CaNiAl (Pbcm)

The starting structure is a calculated one from the Alexandria database (agm002134469).

Structure relaxed by r2SCAN in our DFT code. Also run on that structure: the hybrid HSE06 (our DFT code). Relaxed separately: PBEsol (our DFT code) and the machine-learned potential SevenNet-l3i5.

Computing times, on virtual CPUs of a shared AMD EPYC server
Method | k-points | One run
r2SCAN (our DFT code) | 5×4×6 | 80 s on 1 CPU
r2SCAN (VASP) | 5×4×6 | not given
PBEsol (our DFT code) | 5×4×6 | 46 s on 1 CPU
r2SCAN (our DFT code, second run) | 5×4×6 | 53 s on 1 CPU
HSE06 (our DFT code) | 5×4×6 | 2 min on 4 CPUs
SevenNet-l3i5 | n/a | under 1 s on 1 CPU
One run is the wall time to compute the 12-atom cell from scratch, at fixed geometry with those k-points, plus any analysis of its bands, orbitals and charges, which differs between methods.

The properties listed below are for a state with no moment on Ni. HSE06 tends to make a metal's bands too wide and its moments too large, so a GGA is often nearer to measurement. The density of states is a broadened average over interpolated bands, and can be 20% or more from the value at the Fermi level itself.

Property | Method and value
Formation energy (eV/atom) | r2SCAN gives −0.385, PBEsol gives −0.387, SevenNet-l3i5 gives −0.424
Volume per atom (Å³) | r2SCAN gives 19.04, PBEsol gives 18.68, SevenNet-l3i5 gives 19.26
Bulk modulus (GPa) | PBEsol gives 67, SevenNet-l3i5 gives 67
Density of states within 0.4 eV of E_F (states/eV per atom) | r2SCAN gives 0.49, HSE06 gives 0.38, PBEsol gives 0.53
Shear modulus (GPa) | PBEsol gives 33, SevenNet-l3i5 gives 30
Debye temperature from elasticity (K) | PBEsol gives 371, SevenNet-l3i5 gives 359
Highest phonon at Γ (cm⁻¹) | PBEsol gives 390, SevenNet-l3i5 gives 339

It has no band gap in r2SCAN. It has none in HSE06 either.

At 0 K, PBEsol finds no imaginary vibration at the zone centre.

The crystal is orthorhombic (Pbcm). Its primitive cell in fractional coordinates:
a, b, c = 5.608, 7.554, 5.394 Å; α, β, γ = 90°, 90°, 90°
Al 0.6011 0.25 0
Al 0.3989 0.75 0
Al 0.3989 0.75 0.5
Al 0.6011 0.25 0.5
Ca 0.136 0.098 0.25
Ca 0.864 0.902 0.75
Ca 0.136 0.402 0.75
Ca 0.864 0.598 0.25
Ni 0.3885 0.4804 0.25
Ni 0.6115 0.5196 0.75
Ni 0.3885 0.0196 0.75
Ni 0.6115 0.9804 0.25